Relaxed structures: Sc4As3Te

In Sc4As3Te, one Sc atom in 16 (next to 5 As and 1 Te) was replaced by Zr, Mo or Lu. All runs used one cell of 32 atoms, in which the atoms and the lattice relaxed.

Sc4As3Te (Cmmm), relaxed in PBEsol:
{"group": "Cmmm", "cell": {"a": 7.816, "b": 11.017, "c": 3.885}, "sites": [["As", "2c", 0, 0.5, 0.5], ["As", "4e", 0.25, 0.25, 0], ["Sc", "4g", 0.2306, 0.5, 0], ["Sc", "4j", 0, 0.2589, 0.5], ["Te", "2d", 0, 0, 0.5]]}

Zr substituting for Sc (next to 5 As and 1 Te) in Sc4As3Te (Cmmm), 1 in 16, relaxed in r2SCAN:
{"group": "Imm2", "cell": {"a": 7.902, "b": 15.714, "c": 11.158}, "sites": [["As", "2a", 0, 0, 0.4998], ["As", "2b", 0, 0.5, 0.4986], ["As", "4d", 0, 0.2498, 0.5], ["As", "8e", 0.2498, 0.3751, 0.75], ["As", "8e", 0.25, 0.1251, 0.75], ["Sc", "2a", 0, 0, 0.2589], ["Sc", "2a", 0, 0, 0.7408], ["Sc", "2b", 0, 0.5, 0.2605], ["Sc", "4d", 0, 0.2494, 0.7405], ["Sc", "4d", 0, 0.2496, 0.2593], ["Sc", "8e", 0.2293, 0.375, 0.5004], ["Sc", "8e", 0.2303, 0.1248, 0.5003], ["Te", "2a", 0, 0, 0.9999], ["Te", "2b", 0, 0.5, 0.0011], ["Te", "4d", 0, 0.2501, 0.9999], ["Zr", "2b", 0, 0.5, 0.7382]]}

Zr substituting for Sc (next to 5 As and 1 Te) in Sc4As3Te (Cmmm), 1 in 16, relaxed in PBEsol:
{"group": "Imm2", "cell": {"a": 7.81, "b": 15.521, "c": 11.025}, "sites": [["As", "2a", 0, 0, 0.4998], ["As", "2b", 0, 0.5, 0.4983], ["As", "4d", 0, 0.2499, 0.5], ["As", "8e", 0.2499, 0.1251, 0.25], ["As", "8e", 0.2499, 0.1251, 0.75], ["Sc", "2a", 0, 0, 0.2586], ["Sc", "2a", 0, 0, 0.741], ["Sc", "2b", 0, 0.5, 0.2601], ["Sc", "4d", 0, 0.2496, 0.7408], ["Sc", "4d", 0, 0.2497, 0.2592], ["Sc", "8e", 0.2299, 0.375, 0.5004], ["Sc", "8e", 0.2308, 0.1248, 0.5002], ["Te", "2a", 0, 0, 0.9998], ["Te", "2b", 0, 0.5, 0.0013], ["Te", "4d", 0, 0.2501, 0.9999], ["Zr", "2b", 0, 0.5, 0.7388]]}

Mo substituting for Sc (next to 5 As and 1 Te) in Sc4As3Te (Cmmm), 1 in 16, relaxed in r2SCAN:
{"group": "Imm2", "cell": {"a": 7.888, "b": 15.62, "c": 11.115}, "sites": [["As", "2a", 0, 0, 0.5001], ["As", "2b", 0, 0.5, 0.4927], ["As", "4d", 0, 0.2499, 0.4997], ["As", "8e", 0.2438, 0.379, 0.7518], ["As", "8e", 0.2494, 0.3738, 0.2503], ["Mo", "2b", 0, 0.5, 0.7194], ["Sc", "2a", 0, 0, 0.2584], ["Sc", "2a", 0, 0, 0.741], ["Sc", "2b", 0, 0.5, 0.2589], ["Sc", "4d", 0, 0.2461, 0.2577], ["Sc", "4d", 0, 0.2528, 0.7413], ["Sc", "8e", 0.2257, 0.3776, 0.5062], ["Sc", "8e", 0.232, 0.125, 0.5036], ["Te", "2a", 0, 0, 0.0002], ["Te", "2b", 0, 0.5, 0.985], ["Te", "4d", 0, 0.2482, 0.9995]]}

Mo substituting for Sc (next to 5 As and 1 Te) in Sc4As3Te (Cmmm), 1 in 16, relaxed in PBEsol:
{"group": "Imm2", "cell": {"a": 7.796, "b": 15.423, "c": 10.98}, "sites": [["As", "2a", 0, 0, 0.5002], ["As", "2b", 0, 0.5, 0.4912], ["As", "4d", 0, 0.25, 0.4997], ["As", "8e", 0.2426, 0.3797, 0.7524], ["As", "8e", 0.249, 0.3736, 0.2511], ["Mo", "2b", 0, 0.5, 0.7187], ["Sc", "2a", 0, 0, 0.2582], ["Sc", "2a", 0, 0, 0.7413], ["Sc", "2b", 0, 0.5, 0.2567], ["Sc", "4d", 0, 0.2454, 0.2577], ["Sc", "4d", 0, 0.2526, 0.7414], ["Sc", "8e", 0.227, 0.3772, 0.5053], ["Sc", "8e", 0.2319, 0.1251, 0.505], ["Te", "2a", 0, 0, 0.0003], ["Te", "2b", 0, 0.5, 0.9817], ["Te", "4d", 0, 0.2482, 0.9996]]}

Lu substituting for Sc (next to 5 As and 1 Te) in Sc4As3Te (Cmmm), 1 in 16, relaxed in r2SCAN:
{"group": "Imm2", "cell": {"a": 7.924, "b": 15.76, "c": 11.182}, "sites": [["As", "2a", 0, 0, 0.5027], ["As", "2b", 0, 0.5, 0.5], ["As", "4d", 0, 0.2498, 0.4999], ["As", "8e", 0.2467, 0.3732, 0.75], ["As", "8e", 0.2494, 0.3753, 0.2501], ["Lu", "2a", 0, 0, 0.2576], ["Sc", "2a", 0, 0, 0.7404], ["Sc", "2b", 0, 0.5, 0.2592], ["Sc", "2b", 0, 0.5, 0.7406], ["Sc", "4d", 0, 0.2487, 0.7407], ["Sc", "4d", 0, 0.2505, 0.2592], ["Sc", "8e", 0.2293, 0.3748, 0.5], ["Sc", "8e", 0.2305, 0.1252, 0.5008], ["Te", "2a", 0, 0, 0.9958], ["Te", "2b", 0, 0.5, 0], ["Te", "4d", 0, 0.2498, 0.0001]]}

Lu substituting for Sc (next to 5 As and 1 Te) in Sc4As3Te (Cmmm), 1 in 16, relaxed in PBEsol:
{"group": "Imm2", "cell": {"a": 7.831, "b": 15.57, "c": 11.048}, "sites": [["As", "2a", 0, 0, 0.5], ["As", "2b", 0, 0.5, 0.4974], ["As", "4d", 0, 0.2502, 0.5001], ["As", "8e", 0.2464, 0.127, 0.2499], ["As", "8e", 0.2493, 0.1246, 0.7498], ["Lu", "2b", 0, 0.5, 0.7428], ["Sc", "2a", 0, 0, 0.2591], ["Sc", "2a", 0, 0, 0.741], ["Sc", "2b", 0, 0.5, 0.2595], ["Sc", "4d", 0, 0.2495, 0.741], ["Sc", "4d", 0, 0.2517, 0.259], ["Sc", "8e", 0.23, 0.1252, 0.4998], ["Sc", "8e", 0.231, 0.3748, 0.4994], ["Te", "2a", 0, 0, 0], ["Te", "2b", 0, 0.5, 0.0046], ["Te", "4d", 0, 0.2502, 0.9999]]}
